Relaxed structures: TaRu

A uniaxial stress strained TaRu along [100]. Positive strain is tensile. The atoms and the rest of the lattice relaxed, so that the only stress is the imposed one.

TaRu (P4/mmm), +1.2% uniaxial strain along [100], relaxed in PBE (VASP):
{"group": "Pmmm", "cell": {"a": 3.049, "b": 3.093, "c": 3.404}, "sites": [["Ru", "1h", 0.5, 0.5, 0.5], ["Ta", "1a", 0, 0, 0]]}

TaRu (P4/mmm), +1.2% uniaxial strain along [100], relaxed in WC (SIESTA):
{"group": "Pmmm", "cell": {"a": 3.025, "b": 3.067, "c": 3.378}, "sites": [["Ru", "1h", 0.5, 0.5, 0.5], ["Ta", "1a", 0, 0, 0]]}

TaRu (P4/mmm), +2.4% uniaxial strain along [100], relaxed in PBE (VASP):
{"group": "Pmmm", "cell": {"a": 3.039, "b": 3.129, "c": 3.385}, "sites": [["Ru", "1h", 0.5, 0.5, 0.5], ["Ta", "1a", 0, 0, 0]]}

TaRu (P4/mmm), +2.4% uniaxial strain along [100], relaxed in WC (SIESTA):
{"group": "Pmmm", "cell": {"a": 3.016, "b": 3.104, "c": 3.357}, "sites": [["Ru", "1h", 0.5, 0.5, 0.5], ["Ta", "1a", 0, 0, 0]]}

TaRu (P4/mmm), +3.6% uniaxial strain along [100], relaxed in PBE (VASP):
{"group": "Pmmm", "cell": {"a": 3.031, "b": 3.166, "c": 3.362}, "sites": [["Ru", "1h", 0.5, 0.5, 0.5], ["Ta", "1a", 0, 0, 0]]}

TaRu (P4/mmm), +3.6% uniaxial strain along [100], relaxed in PBEsol (Quantum ESPRESSO):
{"group": "Pmmm", "cell": {"a": 3.001, "b": 3.132, "c": 3.318}, "sites": [["Ru", "1h", 0.5, 0.5, 0.5], ["Ta", "1a", 0, 0, 0]]}

TaRu (P4/mmm), +3.6% uniaxial strain along [100], relaxed in WC (SIESTA):
{"group": "Pmmm", "cell": {"a": 3.008, "b": 3.14, "c": 3.333}, "sites": [["Ru", "1h", 0.5, 0.5, 0.5], ["Ta", "1a", 0, 0, 0]]}

TaRu (P4/mmm), +3.6% uniaxial strain along [100], other dimensions held, relaxed in PBE (VASP):
{"group": "Pmmm", "cell": {"a": 3.056, "b": 3.166, "c": 3.425}, "sites": [["Ru", "1h", 0.5, 0.5, 0.5], ["Ta", "1a", 0, 0, 0]]}

TaRu (P4/mmm), +3.6% uniaxial strain along [100], other dimensions held, relaxed in WC (SIESTA):
{"group": "Pmmm", "cell": {"a": 3.031, "b": 3.14, "c": 3.4}, "sites": [["Ru", "1h", 0.5, 0.5, 0.5], ["Ta", "1a", 0, 0, 0]]}
